Hexagonal LuYIr6B3C from first principles

LuYIr6B3C was modelled from LuLaIr6B4 (P6/mmm; itself made from LuIr3B2 by substitution) by replacing La by Y, then replacing 25% of the B by C in an ordered pattern.

GPAW relaxed the cell in PBE, with GPAW's PBE PAW data sets, plane waves to 550 eV, Gaussian smearing of 0.1 eV. That geometry also served for SCAN (VASP). A copy was also relaxed with the machine-learned potential SevenNet-l3i5.

Computing times, on virtual CPUs of a shared server
Method | k-points | One run
PBE (GPAW) | 6×6×5 | 2.4 min on 6 CPUs
SCAN (VASP) | 6×6×5 | not given
SevenNet-l3i5 | n/a | under 1 s on 1 CPU
One run is the wall time to compute the 12-atom cell from scratch, at fixed geometry with those k-points, plus any analysis of its bands, orbitals and charges, which differs between methods.

The density of states is a broadened average over interpolated bands, and can be 20% or more from the value at the Fermi level itself. The formation energy's elemental references include diamond-cubic C.

Hexagonal, P-6m2 (No. 187), with a = 5.407 Å, c = 6.342 Å
C 1e (2/3, 1/3, 0)
B 1c (1/3, 2/3, 0), 1f (2/3, 1/3, 1/2), 1d (1/3, 2/3, 1/2)
Y 1b (0, 0, 1/2)
Lu 1a (0, 0, 0)
Ir 6n (0.5007, 0.0014, 0.244)

At 0 K, SevenNet-l3i5 finds it unstable, with imaginary vibration at the zone centre (down to 101i cm⁻¹).

Formation energy (eV/atom): PBE gives −0.466, SevenNet-l3i5 gives −0.480
Volume per atom (Å³): PBE gives 13.38, SevenNet-l3i5 gives 13.43
Density of states within 0.4 eV of E_F (states/eV per atom): PBE gives 0.36, SCAN gives 0.31

It has no band gap in PBE, and the states at the Fermi level are mainly Ir d.